Computed properties of ScPd4Au (F-43m)

ScPd4Au was modelled from ScNi4Au (F-43m) by replacing Ni by Pd.

How was it computed?
Our DFT code relaxed the cell in r2SCAN, with our DFT code's soft PAW datasets, plane waves to 500 eV, Gaussian smearing of 0.1 eV. A copy was also relaxed with the hybrid HSE06 (our DFT code) and PBEsol (our DFT code).

Computing times, on virtual CPUs of a shared AMD EPYC server
Method | k-points | One run
r2SCAN (our DFT code) | 9×9×9 | 37 s on 1 CPU
r2SCAN (VASP) | 9×9×9 | not given
PBEsol (our DFT code) | 9×9×9 | 31 s on 1 CPU
r2SCAN (our DFT code, second run) | 9×9×9 | 24 s on 1 CPU
TASK (VASP) | 9×9×9 | not given
HSE06 (our DFT code) | 7×7×7 | 46 s on 6 CPUs
One run is the wall time to compute the 6-atom cell from scratch, at fixed geometry with those k-points, plus any analysis of its bands, orbitals and charges, which differs between methods.

A machine-learned potential finds that this structure, once disturbed, distorts and gains at least 115 meV per atom. r2SCAN: This metal's phonons change too much with the k-mesh or smearing to give. HSE06 tends to make a metal's bands too wide and its moments too large, so a GGA is often nearer to measurement. The density of states is a broadened average over interpolated bands, and can be 20% or more from the value at the Fermi level itself.

What does the calculation predict?
Formation energy (eV/atom): r2SCAN gives −0.495, HSE06 gives −0.573, PBEsol gives −0.469
Volume per atom (Å³): r2SCAN gives 16.59, HSE06 gives 16.61, PBEsol gives 16.21
Bulk modulus (GPa): HSE06 gives 152, PBEsol gives 169
Density of states at E_F (states/eV per atom): r2SCAN gives 0.57, HSE06 gives 0.43, PBEsol gives 0.61

It has no band gap in r2SCAN, and the states at the Fermi level are mainly Pd d. It has none in HSE06 either.

What is known of its stability?
At 0 K, the machine-learned potential SevenNet-0 finds it unstable, with imaginary vibration at the zone centre (down to 62i cm⁻¹).

Where are the atoms?
The crystal is cubic (F-43m). Its primitive cell in JSON:
{"lattice_angstrom": [[0.0, 0.0, -5.2018], [0.0, 4.5049, -2.6009], [4.2472, 1.5016, -2.6009]], "species": ["Sc", "Pd", "Pd", "Pd", "Pd", "Au"], "fractional": [[0.0, 0.0, 0.0], [0.3752, 0.8744, 0.3752], [0.3752, 0.3752, 0.8744], [0.3752, 0.3752, 0.3752], [0.8744, 0.3752, 0.3752], [0.75, 0.75, 0.75]]}